Computed properties of In4TeSe2S (Pm)

This crystal was built from In4Se3S (Pm; itself made from InSe by substitution) by replacing 33.3% of the Se by Te in an ordered pattern.

How was it computed?
Structure relaxed by PBE+D3(BJ) in our DFT code. Also run on that structure: the hybrid HSE06+D3(BJ) (VASP).

Computing times, on virtual CPUs of a shared Intel Xeon (Granite Rapids) server
Method | k-points | One run
PBE+D3(BJ) (our DFT code) | 4×7×3 | 1.8 min on 1 CPU
r2SCAN+D4 (our DFT code) | 4×7×3 | 66 s on 1 CPU
HSE06+D3(BJ) (VASP) | 2×4×2 | not given
One run is the wall time to compute the 8-atom cell from scratch, at fixed geometry with those k-points, plus any analysis of its bands, orbitals and charges, which differs between methods.

Spin-orbit coupling is left out of the properties listed below, though the crystal holds Te. The formation energy's elemental references include the S8 molecule.

Where are the atoms?
data_In4TeSe2S
_symmetry_space_group_name_H-M 'Pm'
_symmetry_Int_Tables_number 6
_cell_length_a 7.039
_cell_length_b 4.07
_cell_length_c 8.69
_cell_angle_alpha 90
_cell_angle_beta 104.85
_cell_angle_gamma 90
loop_
_atom_site_label
_atom_site_fract_x
_atom_site_fract_y
_atom_site_fract_z
S1 0.8211 0 0.472
Te1 0.6139 0 0.8289
Se1 0.1252 0.5 0.8555
Se2 0.3223 0.5 0.4905
In1 0.1067 0 0.3382
In2 0.0095 0 0.0057
In3 0.6149 0.5 0.344
In4 0.5018 0.5 0.0114

What does the calculation predict?
Property | Method and value
Band gap (eV) | PBE+D3(BJ) gives 0.32, HSE06+D3(BJ) gives 1.00
Formation energy (eV/atom) | PBE+D3(BJ) gives −0.439
Volume per atom (Å³) | PBE+D3(BJ) gives 30.09
Bulk modulus (GPa) | PBE+D3(BJ) gives 25

In PBE+D3(BJ) the gap is nearly direct. r2SCAN+D4 in our DFT code disagrees on the formation energy, giving −0.621 eV/atom.

What is known of its stability?
At 0 K, PBE+D3(BJ) finds no imaginary vibration at the zone centre. Its PBE+D3(BJ) energy of mixing from In4Se3S and In4Te3S in the Pm structure is +8 meV/atom.